Relaxed structures: AgInTe2

The Ag and In atoms of AgInTe2 were arranged in different patterns on the sites that they share. All patterns used one cell of 16 atoms with 8 of these sites, and the atoms and the lattice relaxed.

AgInTe2 (P-4m2), relaxed in r2SCAN (VASP):
{"group": "P-4m2", "cell": {"a": 4.546, "c": 6.582}, "sites": [["Ag", "1b", 0.5, 0.5, 0], ["In", "1d", 0, 0, 0.5], ["Te", "2g", 0, 0.5, 0.7567]]}

AgInTe2 (Amm2), relaxed in PBEsol (VASP):
{"group": "Amm2", "cell": {"a": 9.12, "b": 9.067, "c": 12.839}, "sites": [["Ag", "4c", 0.2567, 0, 0.0084], ["Ag", "4e", 0.5, 0.2391, 0.2442], ["In", "4c", 0.2611, 0, 0.4908], ["In", "4d", 0, 0.2311, 0.2589], ["Te", "2a", 0, 0, 0.1153], ["Te", "2a", 0, 0, 0.6281], ["Te", "2b", 0.5, 0, 0.1222], ["Te", "2b", 0.5, 0, 0.6309], ["Te", "8f", 0.2588, 0.2367, 0.8747]]}

AgInTe2 (Pmn21), relaxed in PBEsol (VASP):
{"group": "Pmn2_1", "cell": {"a": 4.584, "b": 9.059, "c": 6.399}, "sites": [["Ag", "2a", 0, 0.8796, 0.9802], ["In", "2a", 0, 0.3633, 0.0197], ["Te", "2a", 0, 0.1123, 0.2545], ["Te", "2a", 0, 0.6346, 0.2456]]}
